Relaxed structures: TaNbSe3

Films of TaNbSe3 with (010) faces were cut to different thicknesses. Each has the bulk's composition, and bare surfaces. Indices refer to the conventional cell of the ordered crystal (P21/m). The in-plane lattice was held at the bulk's, and all atoms relaxed.

The (010) surface of TaNbSe3 (P21/m), 3.4 Å film, relaxed in PBE (VASP):
10
Lattice="9.274 -0.0019 0 -1.6304 6.4564 0 0 0 14.717" pbc="T T F"
Se 1.247 0.277 5.671
Se 3.509 5.223 6.059
Se 7.06 2.62 6.288
Nb 7.864 4.988 7.296
Ta 1.415 5.924 7.269
Ta 6.228 0.53 7.448
Nb -0.221 1.467 7.421
Se 0.584 3.834 8.429
Se 4.134 1.231 8.658
Se 6.397 6.178 9.046

The (010) surface of TaNbSe3 (P21/m), 5.2 Å film, relaxed in PBE (VASP):
15
Lattice="9.274 -0.0019 0 -1.6304 6.4564 0 0 0 16.4341" pbc="T T F"
Se 7.015 3.095 6.005
Se 3.054 5.429 6.169
Se -0.27 6.073 6.447
Ta 5.934 0.974 6.925
Nb -0.353 1.524 6.939
Se 4.049 2.187 8.217
Se 1.125 3.158 8.217
Nb 8.054 4.09 8.217
Se 6.062 6.037 8.217
Ta 1.741 6.207 8.217
Ta 5.934 0.974 9.509
Nb -0.353 1.524 9.495
Se -0.27 6.073 9.987
Se 3.054 5.429 10.265
Se 7.015 3.095 10.429

The (010) surface of TaNbSe3 (P21/m), 6.9 Å film, relaxed in PBE (VASP):
20
Lattice="9.274 -0.0019 0 -1.6304 6.4564 0 0 0 18.1511" pbc="T T F"
Se 7.374 2.901 6.009
Se 3.45 5.466 6.099
Se -0.094 6.132 6.234
Ta 5.984 1.028 7.088
Nb -0.125 1.436 7.118
Nb -1.088 4.525 8.245
Ta 1.859 5.822 8.189
Se 1.134 3.211 8.314
Se 4.039 1.845 8.36
Se 6.122 6.298 8.442
Se 1.521 0.156 9.71
Se 6.51 3.244 9.837
Se 3.605 4.61 9.791
Nb 8.731 1.929 9.906
Ta 5.785 0.633 9.962
Nb 7.768 5.018 11.033
Ta 1.659 5.427 11.064
Se 7.737 0.323 11.917
Se 4.194 0.989 12.052
Se 0.27 3.554 12.143
